Computed properties of Fe3GaSn2 (P6/mmm)

The starting structure is a calculated one, made by putting other elements into a structure from the Materials Project or the Crystallography Open Database and relaxing it with the learned potential PET-OMat.

How was it computed?
r2SCAN: meta-GGA DFT (our DFT code), gave the structure
HSE06: hybrid DFT (our DFT code), relaxed for itself
PBEsol: plane-wave DFT (our DFT code), relaxed for itself

Computing times, on virtual CPUs of a shared AMD EPYC server
Method | k-points | One run
r2SCAN (our DFT code) | 7×7×4 | 1.9 min on 1 CPU
PBEsol (our DFT code) | 7×7×4 | 68 s on 1 CPU
LAK (VASP) | 7×7×4 | not given
HSE06 (our DFT code) | 7×7×4 | 37 s on 16 CPUs
HSE12 (our DFT code) | 7×7×4 | 39 s on 16 CPUs
PBEsol+DMFT (w2dynamics) | 10×10×10 | not given
One run is the wall time to compute the 12-atom cell from scratch, at fixed geometry with those k-points, plus any analysis of its bands, orbitals and charges, which differs between methods. DMFT's k-points and times are for primitive cells, which can have fewer atoms, and one run covers its bands and all the iterations of its loop.

Bulk Fe3GaSn2 was computed with one antiparallel order, which can lower its symmetry. At its relaxed geometry under PBEsol, the parallel order ends about 20 meV per magnetic atom higher, and no other order was tried. That test may not hold for r2SCAN, which finds much larger moments.

Where are the atoms?
data_Fe3GaSn2
_symmetry_space_group_name_H-M 'P6/mmm'
_symmetry_Int_Tables_number 191
_cell_length_a 5.129
_cell_length_b 5.129
_cell_length_c 4.508
_cell_angle_alpha 90
_cell_angle_beta 90
_cell_angle_gamma 120
loop_
_atom_site_label
_atom_site_fract_x
_atom_site_fract_y
_atom_site_fract_z
Fe1 0 0.5 0
Ga1 0 0 0
Sn1 0.3333 0.6667 0.5

What does the calculation predict?
Property | r2SCAN | HSE06 | PBEsol
Formation energy (eV/atom) | 0.001 | −0.004 | −0.106
Volume per atom (Å³) | 17.12 | 17.94 | 16.29
Bulk modulus (GPa) | n/a | n/a | 130
Shear modulus (GPa) | n/a | n/a | 69
Debye temperature from elasticity (K) | n/a | n/a | 382

It has no band gap in r2SCAN. It has none in HSE06 or HSE12 either. Dynamical mean-field theory (PBEsol+DMFT in w2dynamics; U = 6.6 eV and J = 0.82 eV on Fe d) describes the paramagnet at 600 K. Such results depend on U and J. The paramagnet is a metal whose quasiparticles are damped, so its mass enhancement is rough. It has a mass enhancement of 4.4 and unscreened d moments of up to 1.7 μB.

What is known of its stability?
At 0 K, r2SCAN finds no imaginary vibration at the zone centre.